Computed properties of Na3Cu2AuC6 (C2/m)

This crystal was built from NaAgC2 (P4/mmm) by replacing 33.3% of the Ag by Au in an ordered pattern, then replacing Ag by Cu.

Method
We optimised the atoms and lattice with plane-wave HSE06 in our DFT code, keeping the symmetry. For comparison we relaxed it with r2SCAN (our DFT code) and r2SCAN+SOC (our DFT code).

Computing times, on virtual CPUs of a shared AMD EPYC server
Method | k-points | One run
HSE06 (our DFT code) | 5×5×4 | 65 s on 4 CPUs
r2SCAN (our DFT code) | 5×5×4 | 75 s on 1 CPU
r2SCAN+SOC (our DFT code) | 5×5×4 | 2.1 min on 2 CPUs
B3LYP (our DFT code) | 3×3×2 | 64 s on 1 CPU
G0W0@PBE (VASP) | 2×2×2 | not given
One run is the wall time to compute the 12-atom cell from scratch, at fixed geometry with those k-points, plus any analysis of its bands, orbitals and charges, which differs between methods. Semilocal runs correct the energies, forces and stresses of B3LYP (our DFT code) for a coarse k-mesh, and a single run's time leaves them out.

The formation energy's elemental references include diamond-cubic C.

Structure
The crystal is monoclinic (C2/m). Its primitive cell in extended XYZ format, in Å:
12
Lattice="3.781 -3.781 0 -3.7862 -0.0053 -5.0453 3.7768 3.7768 -5.0355" pbc="T T T"
C 1.881 -1.9 -4.508
C 1.881 1.881 -4.419
C 1.891 1.891 -9.378
C 1.895 -1.886 -0.534
C 1.875 -1.906 -5.745
C 1.891 1.891 -5.658
Na 3.762 -0.019 -10.055
Na 0.004 0.004 -5.067
Na 3.776 -0.005 -5.039
Au 1.888 -1.893 -2.521
Cu 1.869 1.869 -2.559
Cu 1.903 1.903 -7.518

Properties
Property | HSE06 | r2SCAN | r2SCAN+SOC
Band gap (eV) | 2.07 | 1.07 | 1.04
Formation energy (eV/atom) | 0.262 | 0.193 | 0.193
Volume per atom (Å³) | 18.02 | 17.34 | 17.32
Harmonic-mean electron mass (m_e) | n/a | 0.308 | 0.304

In HSE06 the gap is indirect. SOGGA11 in the program VASP disagrees on the volume per atom, giving 20.93 Å³. The hybrid B3LYP in our DFT code disagrees on the band gap, giving 2.67 eV. evGW0@r2SCAN in the program VASP has no result, as its cycles of GW didn't settle.

Stability
At 0 K, HSE06 finds no imaginary vibration at the zone centre, though SOGGA11 in the program VASP finds it unstable, with imaginary vibration at the zone centre (down to 51i cm⁻¹). In HSE06 it is unstable against its elements.